Relaxed structures: In4PAs2Sb

In In4PAs2Sb, one P atom in 4 was replaced by Si or Te. All runs used one cell of 32 atoms, in which the atoms and the lattice relaxed.

In4PAs2Sb (P1), relaxed in r2SCAN (our DFT code):
32
Lattice="-7.2413 -6.533 -0.0038 -5.9284 2.1775 -7.4531 1.3168 -8.7152 -7.4542" pbc="T T T"
P -11.186 -10.893 -13.469
In -8.673 -10.892 -12.968
As -7.905 -8.715 -11.681
In -5.279 -8.714 -11.224
In -5.28 -4.357 -11.222
As -4.634 -10.893 -9.814
As -4.635 -6.537 -9.813
As -4.636 -2.18 -9.811
In -9.261 -8.713 -9.447
In -2.018 -6.537 -9.444
In -9.262 -4.357 -9.446
Sb -8.533 -10.892 -7.896
Sb -1.291 -8.716 -7.893
Sb -8.534 -6.536 -7.895
Sb -8.535 -2.179 -7.893
In -5.769 -10.891 -7.377
In -5.77 -6.535 -7.376
In -13.013 -4.355 -7.377
In -5.771 -2.178 -7.375
P -5.258 -8.714 -6.015
P -5.259 -4.357 -6.014
P -5.26 -0.001 -6.012
In -2.745 -8.713 -5.513
In -9.988 -6.533 -5.515
In -2.746 -4.357 -5.512
As -1.978 -6.536 -4.227
As -9.221 -4.356 -4.228
As -1.979 -2.179 -4.226
In -6.594 -8.711 -3.772
In -6.595 -4.355 -3.771
As -5.949 -6.534 -2.361
In -3.334 -2.178 -1.991

In4PAs2Sb (P1), relaxed in PBEsol (our DFT code):
32
Lattice="-7.2084 -6.5009 -0.0048 -5.9021 2.1663 -7.4177 1.3115 -8.6743 -7.4203" pbc="T T T"
P -11.138 -10.842 -13.409
In -8.638 -10.84 -12.909
As -7.867 -8.674 -11.63
In -5.252 -8.673 -11.173
In -5.254 -4.337 -11.171
As -4.612 -10.842 -9.767
As -4.613 -6.506 -9.765
As -4.615 -2.171 -9.764
In -9.217 -8.672 -9.405
In -2.007 -6.506 -9.402
In -9.218 -4.336 -9.403
Sb -8.494 -10.841 -7.858
Sb -1.284 -8.675 -7.855
Sb -8.495 -6.505 -7.856
Sb -8.496 -2.17 -7.854
In -5.742 -10.839 -7.341
In -5.743 -6.504 -7.34
In -12.955 -4.334 -7.341
In -5.745 -2.169 -7.338
P -5.237 -8.673 -5.989
P -5.238 -4.337 -5.987
P -5.24 -0.002 -5.985
In -2.737 -8.671 -5.489
In -9.948 -6.502 -5.49
In -2.738 -4.336 -5.487
As -1.966 -6.505 -4.211
As -9.177 -4.335 -4.212
As -1.967 -2.17 -4.209
In -6.561 -8.669 -3.757
In -6.563 -4.334 -3.755
As -5.922 -6.503 -2.349
In -3.317 -2.167 -1.983

In4PAs2Sb (P1), relaxed in BEEF-vdW (VASP):
32
Lattice="-7.3729 -6.6516 -0.0048 -6.0368 2.2167 -7.59 1.3415 -8.8754 -7.5925" pbc="T T T"
P -11.39 -11.093 -13.718
In -8.84 -11.092 -13.212
As -8.05 -8.876 -11.903
In -5.369 -8.872 -11.435
In -5.371 -4.436 -11.433
As -4.712 -11.092 -9.992
As -4.714 -6.656 -9.99
As -4.715 -2.22 -9.988
In -9.421 -8.872 -9.622
In -2.046 -6.657 -9.619
In -9.422 -4.437 -9.62
Sb -8.69 -11.092 -8.042
Sb -1.316 -8.876 -8.039
Sb -8.692 -6.656 -8.04
Sb -8.693 -2.22 -8.038
In -5.878 -11.09 -7.506
In -5.879 -6.655 -7.504
In -13.255 -4.434 -7.505
In -5.88 -2.219 -7.502
P -5.354 -8.874 -6.126
P -5.355 -4.438 -6.125
P -5.357 -0.002 -6.123
In -2.804 -8.873 -5.621
In -10.18 -6.653 -5.622
In -2.806 -4.437 -5.619
As -2.015 -6.656 -4.311
As -9.39 -4.436 -4.312
As -2.016 -2.221 -4.309
In -6.708 -8.869 -3.846
In -6.71 -4.433 -3.844
As -6.053 -6.652 -2.401
In -3.387 -2.217 -2.029

In4PAs2Sb (P1), relaxed in HSE06 (our DFT code):
32
Lattice="-7.2179 -6.5439 -0.001 -5.9059 2.1805 -7.4206 1.3137 -8.7278 -7.4234" pbc="T T T"
P -11.145 -10.908 -13.413
In -8.634 -10.908 -12.909
As -7.88 -8.727 -11.634
In -5.26 -8.726 -11.173
In -5.26 -4.363 -11.172
As -4.615 -10.908 -9.773
As -4.615 -6.545 -9.772
As -4.615 -2.182 -9.771
In -9.218 -8.731 -9.391
In -2 -6.551 -9.391
In -9.218 -4.368 -9.39
Sb -8.508 -10.914 -7.867
Sb -1.29 -8.733 -7.867
Sb -8.509 -6.551 -7.866
Sb -8.509 -2.187 -7.865
In -5.758 -10.906 -7.343
In -5.758 -6.543 -7.342
In -12.977 -4.361 -7.341
In -5.759 -2.18 -7.341
P -5.239 -8.725 -5.992
P -5.239 -4.362 -5.991
P -5.24 0.001 -5.99
In -2.728 -8.725 -5.488
In -9.947 -6.543 -5.487
In -2.729 -4.362 -5.487
As -1.974 -6.545 -4.213
As -9.193 -4.363 -4.212
As -1.975 -2.182 -4.212
In -6.573 -8.724 -3.752
In -6.573 -4.361 -3.751
As -5.928 -6.543 -2.351
In -3.313 -2.186 -1.969

Si substituting for P in In4PAs2Sb (P1), 1 in 4, relaxed in r2SCAN (our DFT code):
32
Lattice="-7.2591 -6.5248 -0.0192 -5.9624 2.1788 -7.4956 1.2832 -8.6809 -7.4524" pbc="T T T"
P -11.257 -10.854 -13.522
In -8.738 -10.871 -13.024
As -7.971 -8.69 -11.728
In -5.336 -8.694 -11.271
In -5.318 -4.35 -11.25
As -4.702 -2.147 -9.87
As -4.71 -10.854 -9.828
As -4.706 -6.535 -9.847
In -9.353 -8.71 -9.502
In -2.1 -6.507 -9.457
In -9.318 -4.347 -9.49
Sb -8.565 -2.141 -7.959
Sb -8.572 -10.86 -7.91
Sb -1.325 -8.681 -7.9
Sb -8.576 -6.539 -7.942
In -5.803 -10.86 -7.385
In -5.798 -6.504 -7.384
In -13.058 -4.343 -7.42
In -5.784 -2.18 -7.402
P -5.294 0.017 -6.061
P -5.295 -8.695 -6.043
Si -5.289 -4.337 -6.049
In -10.041 -6.511 -5.557
In -2.786 -8.687 -5.513
In -2.789 -4.34 -5.497
As -1.976 -6.519 -4.226
As -9.264 -4.344 -4.242
As -1.969 -2.147 -4.242
In -6.605 -8.665 -3.789
In -6.613 -4.349 -3.817
As -5.974 -6.504 -2.352
In -3.379 -2.166 -2.035

Si substituting for P in In4PAs2Sb (P1), 1 in 4, relaxed in PBEsol (our DFT code):
32
Lattice="-7.2318 -6.4984 -0.0229 -5.9429 2.169 -7.4581 1.2749 -8.6463 -7.4132" pbc="T T T"
P -11.221 -10.812 -13.458
In -8.716 -10.829 -12.961
As -7.943 -8.657 -11.674
In -5.318 -8.661 -11.216
In -5.299 -4.335 -11.193
As -4.7 -10.813 -9.779
As -4.695 -6.512 -9.795
As -4.692 -2.14 -9.819
In -9.325 -8.677 -9.457
In -2.1 -6.481 -9.406
In -9.285 -4.33 -9.442
Sb -8.542 -10.817 -7.87
Sb -1.32 -8.648 -7.859
Sb -8.543 -6.517 -7.904
Sb -8.531 -2.13 -7.921
In -13.011 -4.326 -7.382
In -5.764 -2.167 -7.363
In -5.784 -10.817 -7.344
In -5.778 -6.483 -7.346
P -5.28 -8.66 -6.016
Si -5.276 -4.321 -6.022
P -5.278 0.015 -6.033
In -2.784 -8.652 -5.485
In -10.011 -6.483 -5.532
In -2.786 -4.322 -5.466
As -1.966 -6.493 -4.209
As -9.226 -4.328 -4.225
As -1.958 -2.139 -4.226
In -6.577 -8.627 -3.773
In -6.59 -4.332 -3.796
As -5.951 -6.476 -2.341
In -3.371 -2.155 -2.029

Si substituting for P in In4PAs2Sb (P1), 1 in 4, relaxed in BEEF-vdW (VASP):
32
Lattice="-7.4133 -6.6557 -0.0217 -6.0898 2.221 -7.6453 1.3075 -8.8543 -7.6002" pbc="T T T"
P -11.499 -11.072 -13.796
In -8.94 -11.09 -13.29
As -8.14 -8.866 -11.969
In -5.442 -8.864 -11.5
In -5.429 -4.436 -11.482
As -4.803 -2.193 -10.062
As -4.809 -11.071 -10.023
As -4.807 -6.664 -10.039
In -9.554 -8.887 -9.699
In -9.518 -4.439 -9.677
In -2.148 -6.637 -9.65
Sb -8.755 -11.078 -8.07
Sb -1.355 -8.851 -8.056
Sb -8.757 -6.677 -8.099
Sb -8.745 -2.185 -8.118
In -13.337 -4.431 -7.563
In -5.929 -11.076 -7.525
In -5.923 -6.636 -7.521
In -5.909 -2.225 -7.537
P -5.409 -8.87 -6.163
Si -5.399 -4.427 -6.17
P -5.407 0.016 -6.183
In -10.267 -6.641 -5.673
In -2.859 -8.864 -5.626
In -2.857 -4.429 -5.609
As -2.021 -6.651 -4.313
As -9.46 -4.431 -4.334
As -2.013 -2.191 -4.331
In -6.742 -8.841 -3.869
In -6.747 -4.434 -3.898
As -6.1 -6.634 -2.4
In -3.449 -2.208 -2.075

Si substituting for P in In4PAs2Sb (P1), 1 in 4, relaxed in HSE06 (our DFT code):
32
Lattice="-7.2797 -6.5201 0.0093 -5.9598 2.1881 -7.4626 1.3019 -8.659 -7.4177" pbc="T T T"
P -11.257 -10.82 -13.435
In -8.741 -10.843 -12.946
As -7.962 -8.658 -11.656
In -5.323 -8.666 -11.21
In -5.306 -4.326 -11.2
As -4.692 -10.823 -9.768
As -4.696 -6.506 -9.79
As -4.686 -2.128 -9.82
In -9.358 -8.695 -9.437
In -2.093 -6.489 -9.415
In -9.325 -4.331 -9.434
Sb -1.309 -8.656 -7.854
Sb -8.581 -6.517 -7.882
Sb -8.568 -2.124 -7.904
Sb -8.568 -10.837 -7.844
In -13.078 -4.331 -7.362
In -5.788 -2.166 -7.362
In -5.802 -10.839 -7.336
In -5.803 -6.49 -7.337
P -5.294 -8.677 -5.995
Si -5.292 -4.321 -6.005
P -5.295 0.029 -6.026
In -2.787 -8.671 -5.478
In -10.062 -6.503 -5.508
In -2.789 -4.332 -5.479
As -1.969 -6.502 -4.194
As -9.281 -4.334 -4.196
As -1.958 -2.139 -4.221
In -6.61 -8.654 -3.75
In -6.628 -4.341 -3.785
As -5.983 -6.493 -2.318
In -3.382 -2.166 -2.023

Te substituting for P in In4PAs2Sb (P1), 1 in 4, relaxed in r2SCAN (our DFT code):
32
Lattice="-7.2662 -6.6124 0.0383 -5.9298 2.2307 -7.5334 1.3551 -8.8104 -7.53" pbc="T T T"
P -11.178 -10.99 -13.559
In -8.655 -10.981 -13.046
As -7.91 -8.779 -11.771
In -5.268 -8.818 -11.362
In -5.248 -4.407 -11.344
As -4.618 -6.622 -9.959
As -4.623 -2.163 -9.988
As -4.623 -10.96 -9.863
In -9.275 -8.785 -9.517
In -2.011 -6.622 -9.51
In -9.239 -4.356 -9.52
Sb -8.5 -10.998 -7.992
Sb -1.248 -8.81 -7.968
Sb -8.589 -6.584 -7.962
Sb -8.587 -2.153 -7.951
In -5.817 -6.874 -7.596
In -5.807 -1.927 -7.614
In -5.727 -11.046 -7.404
In -13.017 -4.364 -7.384
Te -5.291 -4.392 -6.073
P -5.256 0.072 -6.061
P -5.249 -8.86 -6.041
In -2.714 -8.828 -5.576
In -9.992 -6.602 -5.527
In -2.463 -4.397 -5.528
As -1.956 -6.644 -4.241
As -9.302 -4.389 -4.214
As -1.955 -2.158 -4.231
In -6.575 -8.782 -3.786
In -6.741 -4.404 -3.52
As -5.95 -6.628 -2.298
In -3.351 -2.195 -1.991

Te substituting for P in In4PAs2Sb (P1), 1 in 4, relaxed in PBEsol (our DFT code):
32
Lattice="-7.2313 -6.583 0.0255 -5.9069 2.2127 -7.4936 1.3429 -8.7794 -7.4966" pbc="T T T"
P -11.138 -10.956 -13.505
In -8.63 -10.945 -12.987
As -7.878 -8.752 -11.725
In -5.251 -8.787 -11.309
In -5.232 -4.396 -11.289
As -4.601 -6.602 -9.915
As -4.607 -2.165 -9.939
As -4.606 -10.919 -9.821
In -9.234 -8.755 -9.48
In -2.004 -6.605 -9.465
In -9.198 -4.345 -9.481
Sb -8.463 -10.961 -7.969
Sb -1.244 -8.784 -7.935
Sb -8.556 -6.564 -7.93
Sb -8.553 -2.157 -7.911
In -5.797 -6.846 -7.561
In -5.786 -1.926 -7.573
In -5.707 -11.003 -7.375
In -12.959 -4.351 -7.354
Te -5.274 -4.38 -6.051
P -5.231 -8.829 -6.022
P -5.237 0.065 -6.03
In -2.71 -8.794 -5.56
In -9.953 -6.578 -5.509
In -2.463 -4.382 -5.507
As -1.948 -6.623 -4.233
As -9.258 -4.376 -4.207
As -1.945 -2.154 -4.214
In -6.545 -8.745 -3.779
In -6.708 -4.385 -3.511
As -5.92 -6.603 -2.295
In -3.333 -2.19 -1.984

Te substituting for P in In4PAs2Sb (P1), 1 in 4, relaxed in BEEF-vdW (VASP):
32
Lattice="-7.4028 -6.7483 0.0302 -6.0412 2.2664 -7.6746 1.3733 -8.9937 -7.678" pbc="T T T"
P -11.396 -11.226 -13.825
In -8.835 -11.217 -13.303
As -8.067 -8.971 -12.007
In -5.369 -9.005 -11.587
In -5.346 -4.504 -11.562
As -4.706 -6.769 -10.152
As -4.71 -2.213 -10.177
As -4.716 -11.191 -10.054
In -9.447 -8.974 -9.704
In -2.048 -6.769 -9.691
In -9.406 -4.456 -9.705
Sb -8.664 -11.235 -8.156
Sb -1.277 -9.001 -8.126
Sb -8.755 -6.731 -8.121
Sb -8.753 -2.211 -8.103
In -5.922 -1.962 -7.754
In -5.932 -7.024 -7.74
In -5.844 -11.276 -7.545
In -13.262 -4.457 -7.521
P -5.353 -9.049 -6.167
Te -5.396 -4.487 -6.198
P -5.357 0.072 -6.178
In -2.779 -9.012 -5.697
In -10.191 -6.744 -5.644
In -2.518 -4.491 -5.64
As -1.996 -6.786 -4.334
As -9.48 -4.488 -4.303
As -1.993 -2.207 -4.316
In -6.694 -8.96 -3.872
In -6.864 -4.495 -3.594
As -6.059 -6.765 -2.345
In -3.409 -2.247 -2.029

Te substituting for P in In4PAs2Sb (P1), 1 in 4, relaxed in HSE06 (our DFT code):
32
Lattice="-7.2766 -6.6261 -0.0015 -5.9386 2.1905 -7.5181 1.3285 -8.8428 -7.5488" pbc="T T T"
P -11.217 -11.068 -13.599
In -8.698 -11.05 -13.08
As -7.942 -8.852 -11.801
In -5.301 -8.864 -11.379
In -5.273 -4.452 -11.344
As -4.641 -6.678 -9.974
As -4.641 -2.216 -9.981
As -4.655 -11.017 -9.897
In -9.304 -8.846 -9.545
In -2.035 -6.669 -9.516
In -9.263 -4.414 -9.53
Sb -8.531 -11.063 -8.036
Sb -1.273 -8.862 -7.991
Sb -8.612 -6.65 -7.991
Sb -8.601 -2.217 -7.96
In -5.842 -6.897 -7.612
In -5.827 -1.955 -7.61
In -5.762 -11.077 -7.441
In -13.039 -4.405 -7.405
P -5.273 -8.898 -6.081
Te -5.306 -4.43 -6.094
P -5.264 0.037 -6.059
In -2.741 -8.853 -5.606
In -10.014 -6.639 -5.56
In -2.487 -4.421 -5.537
As -1.972 -6.674 -4.266
As -9.312 -4.431 -4.242
As -1.963 -2.187 -4.236
In -6.593 -8.802 -3.826
In -6.751 -4.42 -3.542
As -5.964 -6.653 -2.334
In -3.357 -2.21 -1.995
